Relaxed structures: Ge3SiO8

In Ge3SiO8, one Si atom in 4 was replaced by Ag, In or Sb. All runs used one cell of 48 atoms, in which the atoms and the lattice relaxed.

Ge3SiO8 (Cmmm), relaxed in PBE (Quantum ESPRESSO):
{"group": "Cmmm", "cell": {"a": 6.239, "b": 6.264, "c": 5.708}, "sites": [["Ge", "2d", 0, 0, 0.5], ["Ge", "4l", 0, 0.5, 0.2456], ["O", "4g", 0.2023, 0.5, 0], ["O", "4h", 0.193, 0.5, 0.5], ["O", "8n", 0, 0.1884, 0.2377], ["Si", "2a", 0, 0, 0]]}

Ag substituting for Si in Ge3SiO8 (Cmmm), 1 in 4, spin-polarized, relaxed in PBE (Quantum ESPRESSO):
{"group": "Fmmm", "cell": {"a": 11.509, "b": 12.643, "c": 12.667}, "sites": [["Ag", "4a", 0, 0, 0], ["Ge", "8f", 0.25, 0.25, 0.25], ["Ge", "8g", 0.245, 0, 0.5], ["Ge", "16n", 0.1239, 0, 0.2561], ["Ge", "16o", 0.1235, 0.2474, 0.5], ["O", "8i", 0, 0, 0.1657], ["O", "8i", 0, 0, 0.357], ["O", "16j", 0.25, 0.25, 0.0966], ["O", "16m", 0, 0.2472, 0.0995], ["O", "16n", 0.2491, 0, 0.1541], ["O", "16o", 0.1176, 0.094, 0.5], ["O", "16o", 0.1352, 0.1, 0], ["O", "32p", 0.1189, 0.1567, 0.2525], ["Si", "4b", 0, 0, 0.5], ["Si", "8c", 0, 0.25, 0.25]]}

In substituting for Si in Ge3SiO8 (Cmmm), 1 in 4, relaxed in PBE (Quantum ESPRESSO):
{"group": "Fmmm", "cell": {"a": 11.569, "b": 12.628, "c": 12.682}, "sites": [["Ge", "8f", 0.25, 0.25, 0.25], ["Ge", "8g", 0.2446, 0, 0.5], ["Ge", "16n", 0.1234, 0, 0.2565], ["Ge", "16o", 0.125, 0.2498, 0.5], ["In", "4a", 0, 0, 0], ["O", "8i", 0, 0, 0.1664], ["O", "8i", 0, 0, 0.3582], ["O", "16j", 0.25, 0.25, 0.0984], ["O", "16m", 0, 0.2457, 0.0997], ["O", "16n", 0.2495, 0, 0.1546], ["O", "16o", 0.1167, 0.0946, 0.5], ["O", "16o", 0.1402, 0.1022, 0], ["O", "32p", 0.1184, 0.1566, 0.253], ["Si", "4b", 0, 0, 0.5], ["Si", "8c", 0, 0.25, 0.25]]}

Sb substituting for Si in Ge3SiO8 (Cmmm), 1 in 4, relaxed in PBE (Quantum ESPRESSO):
{"group": "Fmmm", "cell": {"a": 11.61, "b": 12.646, "c": 12.687}, "sites": [["Ge", "8f", 0.25, 0.25, 0.25], ["Ge", "8g", 0.2432, 0, 0.5], ["Ge", "16n", 0.1241, 0, 0.2539], ["Ge", "16o", 0.1242, 0.2434, 0.5], ["O", "8h", 0, 0.1443, 0.5], ["O", "8h", 0, 0.1605, 0], ["O", "16k", 0.25, 0.097, 0.25], ["O", "16m", 0, 0.0998, 0.2468], ["O", "16n", 0.1167, 0, 0.4063], ["O", "16n", 0.1335, 0, 0.0999], ["O", "16o", 0.2488, 0.1535, 0], ["O", "32p", 0.1183, 0.248, 0.3438], ["Sb", "4a", 0, 0, 0], ["Si", "4b", 0, 0, 0.5], ["Si", "8c", 0, 0.25, 0.25]]}

Sb substituting for Si in Ge3SiO8 (Cmmm), 1 in 4, relaxed in r2SCAN (VASP):
{"group": "Fmmm", "cell": {"a": 11.504, "b": 12.459, "c": 12.485}, "sites": [["Ge", "8f", 0.25, 0.25, 0.25], ["Ge", "8g", 0.2433, 0, 0.5], ["Ge", "16n", 0.1241, 0, 0.2534], ["Ge", "16o", 0.1242, 0.2434, 0.5], ["O", "8h", 0, 0.1439, 0.5], ["O", "8h", 0, 0.1601, 0], ["O", "16k", 0.25, 0.0976, 0.25], ["O", "16m", 0, 0.1003, 0.2468], ["O", "16n", 0.117, 0, 0.4055], ["O", "16n", 0.1335, 0, 0.1004], ["O", "16o", 0.2488, 0.1531, 0], ["O", "32p", 0.1187, 0.248, 0.3446], ["Sb", "4a", 0, 0, 0], ["Si", "4b", 0, 0, 0.5], ["Si", "8c", 0, 0.25, 0.25]]}
